Relaxed structures: GeS2

The amount of Ga in a sheet of GeS2 was varied, by putting it in place of one Ge atom in cells of 36, 24 and 12 atoms. In each cell the atoms and the in-plane lattice relaxed.

A sheet of GeS2, relaxed in LDA (VASP):
3
Lattice="3.4412 0 0 0 3.4412 0 0 0 15.8427" pbc="T T F"
S 0 1.721 6.498
Ge 1.721 1.721 7.921
S 1.721 0 9.344

Ga substituting for Ge in a sheet of GeS2, 8.33% Ga, relaxed in PBEsol (GPAW):
36
Lattice="-6.9052 10.3595 0 -6.9052 -10.3595 0 0 0 15.8427" pbc="T T F"
S -6.943 -8.633 6.445
S -10.32 1.727 6.445
S -10.353 -5.183 6.488
S -6.889 -5.172 6.51
S -3.469 -5.172 6.51
S -10.374 -1.734 6.51
S -6.91 -1.724 6.488
S -3.448 -1.724 6.488
S -6.887 1.727 6.478
S -3.471 1.727 6.478
S -6.91 5.177 6.488
S -6.889 8.625 6.51
Ge -8.623 -5.186 7.923
Ge -8.64 -1.721 7.923
Ge -5.179 -1.72 7.917
Ge -1.718 -1.721 7.923
Ga -12.084 1.727 7.929
Ge -8.653 1.727 7.865
Ge -5.179 1.727 7.909
Ge -1.705 1.727 7.865
Ge -8.64 5.174 7.923
Ge -5.179 5.173 7.917
Ge -5.179 -5.194 7.981
Ge -12.084 -1.713 7.981
S -8.64 -6.922 9.336
S -8.623 0.015 9.336
S -5.179 0.007 9.347
S -1.735 0.015 9.336
S -8.623 3.438 9.336
S -5.179 3.446 9.347
S -5.179 -6.86 9.407
S -8.632 -3.453 9.351
S -5.179 -3.416 9.36
S -12.084 -0.047 9.407
S -8.632 6.906 9.351
S -5.179 6.869 9.36

Ga substituting for Ge in a sheet of GeS2, 12.5% Ga, relaxed in PBEsol (GPAW):
24
Lattice="-6.8974 6.8974 0 -6.8974 -6.8974 0 0 0 15.8427" pbc="T T F"
S -6.938 -5.173 6.441
S -10.306 1.724 6.441
S -10.358 -1.729 6.505
S -6.885 -1.72 6.505
S -3.461 -1.72 6.505
S -6.878 1.724 6.479
S -3.468 1.724 6.479
S -6.885 5.168 6.505
Ge -8.602 -5.173 7.87
Ga -5.173 -5.173 7.921
Ge -8.622 -1.724 7.921
Ge -1.724 -1.724 7.921
Ge -8.641 1.724 7.87
Ge -5.173 1.724 7.921
Ge -12.07 -1.705 7.973
Ge -5.173 -1.744 7.973
S -8.627 -3.461 9.338
S -8.617 0.012 9.338
S -1.729 0.012 9.338
S -8.617 3.436 9.338
S -5.173 -3.408 9.402
S -12.07 -0.041 9.402
S -5.173 0.019 9.363
S -5.173 3.429 9.363

Ga substituting for Ge in a sheet of GeS2, 25% Ga, relaxed in PBEsol (GPAW):
12
Lattice="6.8782 0 0 0 6.8782 0 0 0 15.8427" pbc="T T F"
S 3.461 1.72 6.433
S 6.856 1.72 6.433
S 0.019 5.159 6.509
S 3.421 5.159 6.509
Ge 5.159 1.72 7.833
Ga 1.72 1.72 7.921
Ge 5.159 5.159 7.921
Ge 1.72 5.159 8.01
S 5.159 0.019 9.333
S 5.159 3.421 9.333
S 1.72 3.461 9.41
S 1.72 6.856 9.41

Ga substituting for Ge in a sheet of GeS2, 25% Ga, relaxed in LDA (VASP):
12
Lattice="6.8212 0 0 0 6.8212 0 0 0 15.8427" pbc="T T F"
S 3.416 1.705 6.453
S 6.816 1.705 6.453
S 0.016 5.116 6.506
S 3.394 5.116 6.506
Ge 5.116 1.705 7.84
Ga 1.705 1.705 7.921
Ge 5.116 5.116 7.921
Ge 1.705 5.116 8.003
S 5.116 0.016 9.337
S 5.116 3.394 9.337
S 1.705 3.416 9.389
S 1.705 6.816 9.389

Ga substituting for Ge in a sheet of GeS2, 25% Ga, relaxed in r2SCAN (GPAW):
12
Lattice="6.9263 0 0 0 6.9263 0 0 0 15.8427" pbc="T T F"
S 3.487 1.732 6.453
S 6.903 1.732 6.453
S 0.017 5.195 6.527
S 3.446 5.195 6.527
Ge 5.195 1.732 7.832
Ga 1.732 1.732 7.921
Ge 5.195 5.195 7.921
Ge 1.732 5.195 8.011
S 5.195 0.017 9.316
S 5.195 3.446 9.316
S 1.732 3.487 9.389
S 1.732 6.903 9.389
